Tetragonal NbCu2Zn3 from first principles

NbCu2Zn3 was derived from NbNi2Zn3 (P4/mmm) by replacing Ni by Cu.

How was it computed?
Structure relaxed by r2SCAN in a DFT program. Relaxed separately: the hybrid HSE06.

Computing times, on virtual CPUs of a shared AMD EPYC server
Method | k-points | One run
r2SCAN | 12×12×4 | 50 s on 1 CPU
r2SCAN+rVV10 | 12×12×4 | 38 s on 1 CPU
HSE12s | 10×10×3 | 50 s on 4 CPUs
HSE06 | 10×10×3 | 46 s on 4 CPUs
One run is the wall time to compute the 6-atom cell from scratch, at fixed geometry with those k-points, plus any analysis of its bands, orbitals and charges, which differs between methods.

The plasma energy is the unscreened one, from the bands' slopes on the Fermi surface, which was sampled on a fine grid of its own, and not on the k-mesh. It is not the plasmon's energy, which is shifted by transitions between bands. Among metals that have been measured, Drude fits to optical data mostly come within 10% of such values for simple and noble metals. They are up to about 40% lower for transition metals and their compounds, and lower still for strongly correlated ones. The mean over directions is a root mean square. The resistivity is only the part that phonons cause in a perfect, ordered crystal, by the Boltzmann equation with harmonic phonons and no thermal expansion. In tests, half of 74 compounds measured 1.1 to 2 times r2SCAN's value, or 1.2 to 2.1 times PBEsol's, in part from their defects. A quarter measured more, carbides often several times as much, and a few about a third less than was computed. The mean over directions is the inverse of the mean conductivity, and is near a polycrystal's value. HSE06 tends to make a metal's bands too wide and its moments too large, so a GGA is often nearer to measurement.

Where are the atoms?
Tetragonal, P4/mmm (No. 123), with a = 2.853 Å, c = 9.997 Å
Cu 2g (0, 0, 0.347)
Zn 1d (1/2, 1/2, 1/2), 2h (1/2, 1/2, 0.196)
Nb 1a (0, 0, 0)

What does the calculation predict?
Formation energy (eV/atom): r2SCAN gives −0.113, HSE06 gives −0.116
Volume per atom (Å³): r2SCAN gives 13.57, HSE06 gives 13.97
Resistivity from phonons at 300 K (mean over directions), in μΩ cm: r2SCAN gives 11.0
Drude plasma energy (mean over directions), in eV: r2SCAN gives 6.36

It has no band gap in r2SCAN. It has none in HSE12s or HSE06 either.

What is known of its stability?
At 0 K, r2SCAN finds no imaginary vibration in a supercell of 300 atoms.